CdPbTe2 (P-3m1)

This crystal was modelled from CdHgTe2 (C2/m; itself made from HgTe by substitution) by replacing Hg by Pb.

Method
Structure relaxed by rev-vdW-DF2 in the program VASP. Also run on that structure: the hybrid HSEsol (VASP) and r2SCAN+rVV10 (VASP).

Computing times, on virtual CPUs of a shared Intel Xeon server
Method | k-points | One run
rev-vdW-DF2 (VASP) | 10×10×3 | 3 min on 2 CPUs
r2SCAN+rVV10 (VASP) | 10×10×3 | 22 min on 2 CPUs
HSEsol (VASP) | 5×5×2 | 5.5 min on 16 CPUs
One run is the wall time to compute the 8-atom cell from scratch, at fixed geometry with those k-points, plus any analysis of its bands, orbitals and charges, which differs between methods.

Spin-orbit coupling is left out of the properties listed below, though the crystal holds Pb and Te.

Properties
Property | Method and value
Band gap (eV) | rev-vdW-DF2 gives 0.10, HSEsol gives 0.49, r2SCAN+rVV10 gives 0.38
Formation energy (eV/atom) | rev-vdW-DF2 gives −0.226
Volume per atom (Å³) | rev-vdW-DF2 gives 36.28
Harmonic-mean electron mass (m_e) | r2SCAN+rVV10 gives 0.108
Harmonic-mean hole mass (m_e) | r2SCAN+rVV10 gives 0.51

Structure
The crystal is trigonal (P-3m1). Its primitive cell in POSCAR format:
CdPbTe2
1.0
3.8835 -2.2421 0.0001
3.8835 2.2421 0.0001
-0.0004 0 16.6661
Cd Te Pb
2 4 2
Direct
0.6667 0.6667 0.0578
0.3333 0.3333 0.9422
0.6667 0.6667 0.3154
0.3333 0.3333 0.1257
0.6667 0.6667 0.8743
0.3333 0.3333 0.6846
0.3333 0.3333 0.413
0.6667 0.6667 0.587